Relaxed structures: NiO2

A second layer was laid on a sheet of NiO2, in different stackings. The atoms and the in-plane lattice relaxed, and the threefold axis kept the layers from sliding.

A sheet of NiO2, relaxed in HSE06+D3 (VASP):
3
Lattice="-2.764 0 0 1.382 -2.3937 0 0 0 14.8975" pbc="T T F"
O -1.382 -0.798 6.515
Ni 0 0 7.449
O 0 -1.596 8.383

A sheet of NiO2, relaxed in rVV10 (our DFT code):
3
Lattice="-2.8356 0 0 1.4178 -2.4557 0 0 0 14.8975" pbc="T T F"
O -1.418 -0.819 6.497
Ni 0 0 7.449
O 0 -1.637 8.401

A sheet of NiO2, relaxed in r2SCAN+D3(BJ) (our DFT code):
3
Lattice="-2.7699 0 0 1.385 -2.3988 0 0 0 14.8975" pbc="T T F"
O -1.385 -0.8 6.507
Ni 0 0 7.449
O 0 -1.599 8.39

A sheet of NiO2, relaxed in LDA (Quantum ESPRESSO):
3
Lattice="-2.7625 0 0 1.3812 -2.3924 0 0 0 14.8975" pbc="T T F"
O -1.381 -0.797 6.525
Ni 0 0 7.449
O 0 -1.595 8.373

A sheet of NiO2, two layers, parallel, O over Ni, relaxed in HSE06+D3 (VASP):
6
Lattice="-2.7595 0 0 1.3798 -2.3898 0 0 0 19.7336" pbc="T T F"
O 0 -1.593 6.625
Ni -1.38 -0.797 7.56
O 0 0 8.492
O -1.38 -0.797 11.241
Ni 0 0 12.173
O 0 -1.593 13.108

A sheet of NiO2, two layers, parallel, O over Ni, relaxed in rVV10 (our DFT code):
6
Lattice="-2.8377 0 0 1.4189 -2.4575 0 0 0 19.7336" pbc="T T F"
O 0 -1.638 6.72
Ni -1.419 -0.819 7.672
O 0 0 8.622
O -1.419 -0.819 11.112
Ni 0 0 12.061
O 0 -1.638 13.013

A sheet of NiO2, two layers, parallel, O over Ni, relaxed in r2SCAN+D3(BJ) (our DFT code):
6
Lattice="-2.7714 0 0 1.3857 -2.4001 0 0 0 19.7336" pbc="T T F"
O 0 -1.6 6.699
Ni -1.386 -0.8 7.64
O 0 0 8.579
O -1.386 -0.8 11.154
Ni 0 0 12.094
O 0 -1.6 13.035

A sheet of NiO2, two layers, parallel, O over Ni, relaxed in LDA (Quantum ESPRESSO):
6
Lattice="-2.7621 0 0 1.3811 -2.392 0 0 0 19.7336" pbc="T T F"
O 0 -1.595 6.789
Ni -1.381 -0.797 7.714
O 0 0 8.638
O -1.381 -0.797 11.096
Ni 0 0 12.02
O 0 -1.595 12.945

A sheet of NiO2, two layers, parallel, O over a deeper O, relaxed in HSE06+D3 (VASP):
6
Lattice="-2.7588 0 0 1.3794 -2.3892 0 0 0 19.7336" pbc="T T F"
O 0 -1.593 6.616
Ni -1.379 -0.796 7.551
O 0 0 8.484
O 0 -1.593 11.25
Ni -1.379 -0.796 12.183
O 0 0 13.118

A sheet of NiO2, two layers, parallel, O over a deeper O, relaxed in rVV10 (our DFT code):
6
Lattice="-2.8385 0 0 1.4193 -2.4582 0 0 0 19.7336" pbc="T T F"
O 0 -1.639 6.755
Ni -1.419 -0.819 7.707
O 0 0 8.657
O 0 -1.639 11.077
Ni -1.419 -0.819 12.026
O 0 0 12.978

A sheet of NiO2, two layers, parallel, O over a deeper O, relaxed in r2SCAN+D3(BJ) (our DFT code):
6
Lattice="-2.7714 0 0 1.3857 -2.4001 0 0 0 19.7336" pbc="T T F"
O 0 -1.6 6.713
Ni -1.386 -0.8 7.655
O 0 0 8.594
O 0 -1.6 11.139
Ni -1.386 -0.8 12.079
O 0 0 13.02

A sheet of NiO2, two layers, parallel, O over a deeper O, relaxed in LDA (Quantum ESPRESSO):
6
Lattice="-2.7629 0 0 1.3814 -2.3927 0 0 0 19.7336" pbc="T T F"
O 0 -1.595 6.832
Ni -1.381 -0.798 7.757
O 0 0 8.681
O 0 -1.595 11.052
Ni -1.381 -0.798 11.976
O 0 0 12.902

A sheet of NiO2, two layers, turned 180°, O over Ni, relaxed in HSE06+D3 (VASP):
6
Lattice="-2.7565 0 0 1.3783 -2.3872 0 0 0 19.7336" pbc="T T F"
O 0 -1.591 6.627
Ni -1.378 -0.796 7.562
O 0 0 8.496
O -1.378 -0.796 11.238
Ni 0 -1.591 12.171
O 0 0 13.107

A sheet of NiO2, two layers, turned 180°, O over Ni, relaxed in rVV10 (our DFT code):
6
Lattice="-2.8385 0 0 1.4193 -2.4583 0 0 0 19.7336" pbc="T T F"
O 0 -1.639 6.746
Ni -1.419 -0.819 7.698
O 0 0 8.648
O -1.419 -0.819 11.086
Ni 0 -1.639 12.035
O 0 0 12.987

A sheet of NiO2, two layers, turned 180°, O over Ni, relaxed in r2SCAN+D3(BJ) (our DFT code):
6
Lattice="-2.7716 0 0 1.3858 -2.4002 0 0 0 19.7336" pbc="T T F"
O 0 -1.6 6.714
Ni -1.386 -0.8 7.655
O 0 0 8.595
O -1.386 -0.8 11.139
Ni 0 -1.6 12.078
O 0 0 13.019

A sheet of NiO2, two layers, turned 180°, O over Ni, relaxed in LDA (Quantum ESPRESSO):
6
Lattice="-2.7628 0 0 1.3814 -2.3926 0 0 0 19.7336" pbc="T T F"
O 0 -1.595 6.82
Ni -1.381 -0.798 7.745
O 0 0 8.67
O -1.381 -0.798 11.064
Ni 0 -1.595 11.988
O 0 0 12.913

A sheet of NiO2, two layers, turned 180°, O over O, relaxed in HSE06+D3 (VASP):
6
Lattice="-2.7596 0 0 1.3798 -2.3899 0 0 0 20.4336" pbc="T T F"
O 0 -1.593 6.81
Ni -1.38 -0.797 7.745
O 0 0 8.678
O 0 0 11.755
Ni -1.38 -0.797 12.689
O 0 -1.593 13.624

A sheet of NiO2, two layers, turned 180°, O over O, relaxed in rVV10 (our DFT code):
6
Lattice="-2.8356 0 0 1.4178 -2.4557 0 0 0 20.4336" pbc="T T F"
O 0 -1.637 6.89
Ni -1.418 -0.819 7.842
O 0 0 8.794
O 0 0 11.639
Ni -1.418 -0.819 12.592
O 0 -1.637 13.544

A sheet of NiO2, two layers, turned 180°, O over O, relaxed in r2SCAN+D3(BJ) (our DFT code):
6
Lattice="-2.7695 0 0 1.3847 -2.3985 0 0 0 20.4336" pbc="T T F"
O 0 -1.599 6.841
Ni -1.385 -0.799 7.782
O 0 0 8.724
O 0 0 11.71
Ni -1.385 -0.799 12.651
O 0 -1.599 13.593

A sheet of NiO2, two layers, turned 180°, O over O, relaxed in LDA (Quantum ESPRESSO):
6
Lattice="-2.76 0 0 1.38 -2.3903 0 0 0 20.4336" pbc="T T F"
O 0 -1.594 6.918
Ni -1.38 -0.797 7.843
O 0 0 8.769
O 0 0 11.664
Ni -1.38 -0.797 12.59
O 0 -1.594 13.516
